Tetragonal TaIrCu2 from first principles

This crystal was built from TaRuCu2 (I4/mmm) by replacing Ru by Ir.

Method
Structure relaxed by r2SCAN in our DFT code. Relaxed separately: PBEsol (our DFT code).

Computing times, on virtual CPUs of a shared AMD EPYC server
Method | k-points | One run
r2SCAN (our DFT code) | 11×11×11 | 45 s on 1 CPU
PBEsol (our DFT code) | 11×11×11 | 27 s on 1 CPU
SCAN (VASP) | 11×11×11 | not given
HLE17 (VASP) | 11×11×11 | not given
HSE06 (our DFT code) | 9×9×9 | 41 s on 4 CPUs
One run is the wall time to compute the 4-atom cell from scratch, at fixed geometry with those k-points, plus any analysis of its bands, orbitals and charges, which differs between methods.

The plasma energy is the unscreened one, from the bands' slopes on the Fermi surface, which was sampled on a fine grid of its own, and not on the k-mesh. It is not the plasmon's energy, which is shifted by transitions between bands. Among metals that have been measured, Drude fits to optical data mostly come within 10% of such values for simple and noble metals. They are up to about 40% lower for transition metals and their compounds, and lower still for strongly correlated ones. The mean over directions is a root mean square, and can be far from the value in any one direction: here the values in the basal plane and along c differ by a factor of up to 1.8. Spin-orbit coupling can matter with Ir and Ta: in tests on metals with 5d elements, it lowered the plasma energy by 5% typically and 17% at most. The resistivity is only the part that phonons cause in a perfect, ordered crystal, by the Boltzmann equation with harmonic phonons and no thermal expansion. In tests, half of 74 compounds measured 1.1 to 2 times r2SCAN's value, or 1.2 to 2.1 times PBEsol's, in part from their defects. A quarter measured more, carbides often several times as much, and a few about a third less than was computed. Spin-orbit coupling is left out, and can matter with Ir or Ta: in tests with Ta, W, Re, Ir and Pt, leaving it out put the resistivity 4 to 36% low. The mean over directions is the inverse of the mean conductivity, and is near a polycrystal's value.

Structure
data_TaIrCu2
_symmetry_space_group_name_H-M 'I4/mmm'
_symmetry_Int_Tables_number 139
_cell_length_a 3.742
_cell_length_b 3.742
_cell_length_c 7.872
_cell_angle_alpha 90
_cell_angle_beta 90
_cell_angle_gamma 90
loop_
_atom_site_label
_atom_site_fract_x
_atom_site_fract_y
_atom_site_fract_z
Cu1 0 0.5 0.25
Ir1 0 0 0.5
Ta1 0 0 0

Properties
Property | Method and value
Formation energy (eV/atom) | r2SCAN gives −0.192, PBEsol gives −0.166
Volume per atom (Å³) | r2SCAN gives 13.78, PBEsol gives 13.60
Resistivity from phonons at 300 K (mean over directions), in μΩ cm | r2SCAN gives 30.5, PBEsol gives 28.4
Drude plasma energy (mean over directions), in eV | r2SCAN gives 5.54, PBEsol gives 5.43

It has no band gap in r2SCAN. It has none in HSE06 either.

Stability
At 0 K, r2SCAN finds no imaginary vibration in a supercell of 256 atoms, though the machine-learned potential PET-MAD-S 1.6 finds it unstable, with imaginary vibration in a supercell of 32 atoms (down to 28i cm⁻¹).